Al3GaB2N6 (P1)

Al3GaB2N6 was derived from AlN (P63mc) by replacing 50% of the Al by In in an ordered pattern, then replacing 66.7% of the In by B in an ordered pattern, then replacing In by Ga.

We optimised the atoms and lattice with plane-wave PBEsol in VASP. We then ran the hybrid HSE06 (VASP) on the result. For comparison we relaxed it with the machine-learned potential PET-MAD-S 1.6+D3(BJ).

Computing times, on virtual CPUs of a shared server
Method | k-points | One run
PBEsol (VASP) | 5×6×6 | 2.2 min on 1 CPU
MS2 (VASP) | 5×6×6 | 5.5 min on 1 CPU
HSE06 (VASP) | 3×3×3 | 7.1 min on 2 CPUs
PET-MAD-S 1.6+D3(BJ) | n/a | under 1 s on 1 CPU
One run is the wall time to compute the 12-atom cell from scratch, at fixed geometry with those k-points, plus any analysis of its bands, orbitals and charges, which differs between methods.

data_Al3GaB2N6
_symmetry_space_group_name_H-M 'P1'
_symmetry_Int_Tables_number 1
_cell_length_a 4.693
_cell_length_b 5.104
_cell_length_c 5.118
_cell_angle_alpha 119.9
_cell_angle_beta 90.01
_cell_angle_gamma 90.09
loop_
_atom_site_label
_atom_site_fract_x
_atom_site_fract_y
_atom_site_fract_z
N1 0.8451 0.2937 0.3343
N2 0.9109 0.7078 0.0392
N3 0.8992 0.0028 0.6288
N4 0.3444 0.0469 0.3406
N5 0.3982 0.3216 0.0372
N6 0.3983 0.6263 0.6191
B1 0.4981 0.3203 0.3332
Ga1 0.4974 0.6784 0.0113
Al1 0.4973 0.0004 0.6549
B2 0.9986 0.0149 0.3352
Al2 0.9962 0.3314 0.0115
Al3 0.9962 0.6556 0.6547

Property | Method and value
Band gap (eV) | PBEsol gives 4.42, HSE06 gives 5.93
Formation energy (eV/atom) | PBEsol gives −1.176, PET-MAD-S 1.6+D3(BJ) gives −1.273
Volume per atom (Å³) | PBEsol gives 8.86, PET-MAD-S 1.6+D3(BJ) gives 8.73
Bulk modulus (GPa) | PET-MAD-S 1.6+D3(BJ) gives 251
Harmonic-mean electron mass (m_e) | PBEsol gives 0.422

In PBEsol the gap is direct; the valence edge is mainly N p.

At 0 K, PET-MAD-S 1.6+D3(BJ) finds no imaginary vibration at the zone centre.